MgZnGa6 (P4/mmm)

The starting structure is a calculated one from the Alexandria database (agm005737226).

How was it computed?
Our DFT code relaxed the cell in r2SCAN, with our DFT code's soft PAW datasets, plane waves to 500 eV, Gaussian smearing of 0.1 eV. A copy was also relaxed with the hybrid HSE06 (our DFT code) and PBEsol (our DFT code).

Computing times, on virtual CPUs of a shared Intel Xeon server
Method | k-points | One run
r2SCAN (our DFT code) | 10×10×5 | 97 s on 1 CPU
r2SCAN (GPAW) | 10×10×5 | not given
PBEsol (our DFT code) | 10×10×5 | 62 s on 1 CPU
r2SCAN+D3(BJ) (our DFT code) | 10×10×5 | 3 min on 2 CPUs
HSE06 (our DFT code) | 8×8×4 | 1.8 min on 6 CPUs
One run is the wall time to compute the 8-atom cell from scratch, at fixed geometry with those k-points, plus any analysis of its bands, orbitals and charges, which differs between methods.

HSE06 tends to make a metal's bands too wide and its moments too large, so a GGA is often nearer to measurement. The density of states is a broadened average over interpolated bands, and can be 20% or more from the value at the Fermi level itself.

Where are the atoms?
data_MgZnGa6
_symmetry_space_group_name_H-M 'P4/mmm'
_symmetry_Int_Tables_number 123
_cell_length_a 4.031
_cell_length_b 4.031
_cell_length_c 8.556
_cell_angle_alpha 90
_cell_angle_beta 90
_cell_angle_gamma 90
loop_
_atom_site_label
_atom_site_fract_x
_atom_site_fract_y
_atom_site_fract_z
Mg1 0 0 0
Zn1 0 0 0.5
Ga1 0.5 0.5 0
Ga2 0.5 0.5 0.5
Ga3 0 0.5 0.2554

What does the calculation predict?
Formation energy (eV/atom): r2SCAN gives 0.053, HSE06 gives 0.008, PBEsol gives −0.023
Volume per atom (Å³): r2SCAN gives 17.38, HSE06 gives 17.96, PBEsol gives 17.30
Bulk modulus (GPa): PBEsol gives 61
Density of states at E_F (states/eV per atom): r2SCAN gives 0.32, HSE06 gives 0.32, PBEsol gives 0.35
Shear modulus (GPa): PBEsol gives 6
Highest phonon at Γ (cm⁻¹): r2SCAN gives 236, HSE06 gives 225, PBEsol gives 234

It has no band gap in r2SCAN, and the states at the Fermi level are mainly Ga p and Ga s. It has none in HSE06 either.

What is known of its stability?
At 0 K, r2SCAN finds no imaginary vibration at the zone centre, though the machine-learned potential PET-OMat-S finds almost no stiffness against one strain. In r2SCAN it is unstable against its elements.